Relaxed structures: Zn5S4Se

Hydrostatic pressure was applied to Zn5S4Se. The atoms and the lattice relaxed at each pressure.

Zn5S4Se (R3m), at 3 GPa, relaxed in PBEsol (VASP):
{"group": "R3m", "cell": {"a": 3.779, "c": 46.435}, "sites": [["S", "3a", 0, 0, 0.0484], ["S", "3a", 0, 0, 0.3162], ["S", "3a", 0, 0, 0.5185], ["S", "3a", 0, 0, 0.9173], ["Se", "3a", 0, 0, 0.7827], ["Zn", "3a", 0, 0, 0.2667], ["Zn", "3a", 0, 0, 0.4693], ["Zn", "3a", 0, 0, 0.7309], ["Zn", "3a", 0, 0, 0.8678], ["Zn", "3a", 0, 0, 0.9989]]}

Zn5S4Se (R3m), at 6 GPa, relaxed in PBEsol (VASP):
{"group": "R3m", "cell": {"a": 3.738, "c": 45.973}, "sites": [["S", "3a", 0, 0, 0.0827], ["S", "3a", 0, 0, 0.4814], ["S", "3a", 0, 0, 0.6838], ["S", "3a", 0, 0, 0.9517], ["Se", "3a", 0, 0, 0.2174], ["Zn", "3a", 0, 0, 0.0011], ["Zn", "3a", 0, 0, 0.1321], ["Zn", "3a", 0, 0, 0.2692], ["Zn", "3a", 0, 0, 0.5306], ["Zn", "3a", 0, 0, 0.7333]]}

Zn5S4Se (R3m), at 12 GPa, relaxed in PBEsol (VASP):
{"group": "R3m", "cell": {"a": 3.67, "c": 45.222}, "sites": [["S", "3a", 0, 0, 0.0827], ["S", "3a", 0, 0, 0.4814], ["S", "3a", 0, 0, 0.6838], ["S", "3a", 0, 0, 0.9517], ["Se", "3a", 0, 0, 0.2176], ["Zn", "3a", 0, 0, 0.0011], ["Zn", "3a", 0, 0, 0.1321], ["Zn", "3a", 0, 0, 0.2692], ["Zn", "3a", 0, 0, 0.5305], ["Zn", "3a", 0, 0, 0.7333]]}
